Computed properties of Ru2Co4NiPt (P2/m)

Ru2Co4NiPt was derived from RuCo2Pt (P2/m; itself made from Co by substitution) by making a 1 + 1 superlattice of Pt and Ni (010) planes ({11-20} on the underlying hexagonal axes).

The geometry is from PBE (VASP, 450 eV cutoff) under symmetry constraints. Single-point runs followed with TPSS (VASP). Values from the machine-learned potential PET-OMat-S follow a separate relaxation.

Computing times, on virtual CPUs of a shared server
Method | k-points | One run
PBE (VASP) | 14×8×4 | 3.7 min on 12 CPUs
TPSS (VASP) | 14×8×4 | 7.3 min on 16 CPUs
PET-OMat-S | n/a | under 1 s on 1 CPU
One run is the wall time to compute the 8-atom cell from scratch, at fixed geometry with those k-points, plus any analysis of its bands, orbitals and charges, which differs between methods.

The density of states is a broadened average over interpolated bands, and can be 20% or more from the value at the Fermi level itself. The spins were started parallel, and another order may lie lower. The k-mesh alone can make changes of about 3% in the density of states, so its trend here is hardly resolved.

The crystal is monoclinic (P2/m). Its primitive cell in POSCAR format:
Ru2Co4NiPt
1.0
0 0 -2.6065
0.7493 -4.391 0
-8.6401 -0.0681 0
Co Ru Ni Pt
4 2 1 1
Direct
0 0 0
0.5 0.2453 0.2406
0.5 0.7547 0.7594
0.5 0.5 0
0 0.7371 0.2396
0 0.2629 0.7604
0 0.5 0.5
0.5 0 0.5

Property | PBE | PET-OMat-S | TPSS
Formation energy (eV/atom) | 0.117 | 0.117 | n/a
Spin moment per atom (μB) | 0.94 | n/a | 1.05
Volume per atom (Å³) | 12.38 | 12.36 | n/a
Bulk modulus (GPa) | n/a | 193 | n/a
Density of states within 0.4 eV of E_F (states/eV per atom) | 1.42 | n/a | 1.32

It has no band gap in PBE, and the states at the Fermi level are mainly Co d and Ru d.

At 0 K, PET-OMat-S finds no imaginary vibration in a supercell of 64 atoms. In PBE it is unstable against its elements.